Relaxed structures: Ta3Ni2Si

One point defect at a time was put into Ta3Ni2Si: Si vacancy; Ta-on-Ni antisite; Ta vacancy. The perfect cell has 24 atoms. Its lattice was held, and the atoms relaxed.

Ta3Ni2Si (Fd-3m), relaxed in PBEsol (VASP):
{"group": "Fd-3m", "origin": 2, "cell": {"a": 11.068}, "sites": [["Ni", "32e", 0.0425, 0.0425, 0.7075], ["Si", "16d", 0, 0, 0.5], ["Ta", "48f", 0.0766, 0.375, 0.375]]}

A neutral Si vacancy in Ta3Ni2Si (Fd-3m), 24-atom cell, relaxed in PBEsol (VASP):
{"group": "R-3m", "cell": {"a": 7.826, "c": 19.17}, "sites": [["Ni", "6c", 0, 0, 0.2908], ["Ni", "18h", 0.1078, 0.2157, 0.596], ["Si", "9e", 0, 0.5, 0], ["Ta", "18h", 0.0563, 0.5281, 0.8593], ["Ta", "18h", 0.0662, 0.5331, 0.6074]]}

A neutral Ta-on-Ni antisite in Ta3Ni2Si (Fd-3m), 24-atom cell, relaxed in PBEsol (VASP):
{"group": "R3m", "cell": {"a": 7.826, "c": 19.17}, "sites": [["Ni", "3a", 0, 0, 0.0823], ["Ni", "9b", 0.1095, 0.219, 0.9708], ["Ni", "9b", 0.2205, 0.1103, 0.7775], ["Si", "3a", 0, 0, 0.8741], ["Si", "9b", 0.1759, 0.3518, 0.7089], ["Ta", "3a", 0, 0, 0.6687], ["Ta", "9b", 0.0629, 0.5315, 0.2323], ["Ta", "9b", 0.0799, 0.54, 0.9834], ["Ta", "9b", 0.2007, 0.4014, 0.8498], ["Ta", "9b", 0.2008, 0.4017, 0.1022]]}

A neutral Ta vacancy in Ta3Ni2Si (Fd-3m), 24-atom cell, relaxed in PBEsol (VASP):
{"group": "Imm2", "cell": {"a": 7.826, "b": 7.826, "c": 11.068}, "sites": [["Ni", "4c", 0.1659, 0, 0.0854], ["Ni", "4c", 0.1733, 0.5, 0.1688], ["Ni", "4d", 0, 0.1624, 0.9183], ["Ni", "4d", 0, 0.3379, 0.3323], ["Si", "4c", 0.2461, 0, 0.8749], ["Si", "4d", 0, 0.2525, 0.1249], ["Ta", "2a", 0, 0, 0.3005], ["Ta", "2b", 0, 0.5, 0.5521], ["Ta", "2b", 0, 0.5, 0.9477], ["Ta", "8e", 0.1968, 0.2937, 0.7487], ["Ta", "8e", 0.1993, 0.1982, 0.4985]]}
